Relaxed structures: Co2Ni3

Films of Co2Ni3 were cut with (0001) or (10-11) faces. Each has the bulk's composition, and bare surfaces. Indices refer to the conventional cell of the ordered crystal (R-3m). On the cubic axes of the simpler crystal in which Co and Ni aren't told apart, (0001) is of the type {111} and (10-11) is of the type {733}. The in-plane lattice was held at the bulk's, and all atoms relaxed.

Co2Ni3 (R-3m), spin-polarized, relaxed in PBEsol:
{"group": "R-3m", "cell": {"a": 2.446, "c": 30.101}, "sites": [["Co", "6c", 0, 0, 0.4001], ["Ni", "3a", 0, 0, 0], ["Ni", "6c", 0, 0, 0.2004]]}

The (0001) surface of Co2Ni3 (R-3m), 10.0 Å film, spin-polarized, relaxed in r2SCAN:
5
Lattice="2.4522 0 0 -1.2261 2.1236 0 0 0 21.0119" pbc="T T F"
Ni 0 0 6.474
Co 1.226 0.708 8.467
Ni 0 1.416 10.506
Co 0 0 12.545
Ni 1.226 0.708 14.538

The (0001) surface of Co2Ni3 (R-3m), 10.0 Å film, spin-polarized, relaxed in PBEsol:
5
Lattice="2.4463 0 0 -1.2231 2.1185 0 0 0 21.0119" pbc="T T F"
Ni 0 0 6.527
Co 1.223 0.706 8.491
Ni 0 1.412 10.506
Co 0 0 12.521
Ni 1.223 0.706 14.485

The (10-11) surface of Co2Ni3 (R-3m), 8.4 Å film, spin-polarized, relaxed in r2SCAN:
20
Lattice="10.2521 0.009 0 -0.2954 2.4343 0 0 0 21.0212" pbc="T T F"
Co 7.861 2.189 6.628
Ni 3.934 0.477 7.029
Ni 9.952 1.208 7.359
Ni 5.742 1.932 7.704
Co 1.817 0.22 8.101
Co 7.831 0.95 8.634
Ni 3.626 1.675 9.049
Ni 9.662 2.408 9.468
Ni 5.745 0.697 9.867
Co 1.531 1.421 10.247
Co 7.534 2.149 10.774
Ni 3.616 0.439 11.155
Ni 9.656 1.172 11.553
Ni 5.439 1.895 11.972
Co 1.529 0.186 12.387
Co 7.544 0.915 12.92
Ni 3.323 1.638 13.318
Ni 9.365 2.372 13.662
Ni 5.426 0.658 13.992
Co 1.204 1.381 14.393

The (10-11) surface of Co2Ni3 (R-3m), 8.4 Å film, spin-polarized, relaxed in PBEsol:
20
Lattice="10.1327 -0.0025 0 -0.2947 2.4285 0 0 0 21.0212" pbc="T T F"
Co 7.783 2.177 6.642
Ni 3.886 0.472 7.032
Ni 9.841 1.194 7.38
Ni 5.681 1.922 7.718
Co 1.805 0.219 8.138
Co 7.736 0.939 8.628
Ni 3.571 1.665 9.06
Ni 9.542 2.39 9.473
Ni 5.686 0.69 9.865
Co 1.498 1.414 10.256
Co 7.457 2.137 10.765
Ni 3.564 0.433 11.156
Ni 9.546 1.158 11.549
Ni 5.384 1.885 11.961
Co 1.514 0.184 12.393
Co 7.445 0.903 12.883
Ni 3.274 1.629 13.303
Ni 9.247 2.354 13.642
Ni 5.364 0.651 13.989
Co 1.172 1.374 14.379
